Monoclinic BaLaNiSbO6 from first principles

This crystal was built from BaLaNiBiO6 (Cm) by replacing Bi by Sb.

Method
PBEsol: plane-wave DFT (VASP), gave the structure
HSE06: hybrid DFT (VASP), at the PBEsol geometry
CHGNet 0.3.0: machine-learned potential, relaxed for itself

Computing times, on virtual CPUs of a shared AMD EPYC server
Method | k-points | One run
PBEsol (VASP) | 6×6×6 | not given
r2SCAN (VASP) | 6×6×6 | not given
M08-SO (VASP) | 3×3×3 | not given
HSE06 (VASP) | 3×3×3 | not given
CHGNet 0.3.0 | n/a | under 1 s on 1 CPU
PBEsol+DMFT (w2dynamics) | 8×8×8 | 18 min on 8 CPUs
One run is the wall time to compute the 10-atom cell from scratch, at fixed geometry with those k-points, plus any analysis of its bands, orbitals and charges, which differs between methods. DMFT's k-points and times are for primitive cells, which can have fewer atoms, and one run covers its bands and all the iterations of its loop.

Spin-orbit coupling is left out of the properties listed below, though the crystal holds Sb. The spins were started parallel, and another order may lie lower.

Structure
data_BaLaNiSbO6
_symmetry_space_group_name_H-M 'Cm'
_symmetry_Int_Tables_number 8
_cell_length_a 9.794
_cell_length_b 5.655
_cell_length_c 5.708
_cell_angle_alpha 90
_cell_angle_beta 125.61
_cell_angle_gamma 90
loop_
_atom_site_label
_atom_site_fract_x
_atom_site_fract_y
_atom_site_fract_z
O1 0.4945 0 0.0856
O2 0.0025 0 0.4561
O3 0.2119 0.2625 0.9448
O4 0.2895 0.233 0.5326
Ni1 0.7488 0 0.2544
Ba1 0 0 0.0028
La1 0.4981 0 0.5146
Sb1 0.2491 0 0.7526

Stability
At 0 K, CHGNet 0.3.0 finds no imaginary vibration in a supercell of 80 atoms.

Properties
Property | Method and value
Band gap (eV) | PBEsol gives 0.59, HSE06 gives 3.90
Formation energy (eV/atom) | PBEsol gives −2.229
Spin moment per atom (μB) | PBEsol gives 0.20, HSE06 gives 0.20
Volume per atom (Å³) | PBEsol gives 12.85, CHGNet 0.3.0 gives 13.48

In PBEsol the valence edge is mainly Ni d and O p; the conduction edge is mainly Ni d. M08-SO typically makes a semiconductor's gap 1.7 eV too wide. The hybrid M08-SO in the program VASP disagrees on the band gap, giving 7.28 eV. Dynamical mean-field theory (PBEsol+DMFT in w2dynamics; U = 8.9 eV and J = 0.93 eV on Ni d; a static U of 8 eV on O p and 2 eV on Sb p; no 4f states) describes the paramagnet at 600 K. Such results depend on U and J, and a gap is typically 0.6 eV off. The paramagnet is an insulator, whose states are 49% Ni d just below the gap and 17% just above. It has a gap of about 3.3 eV and unscreened d moments of up to 1.9 μB.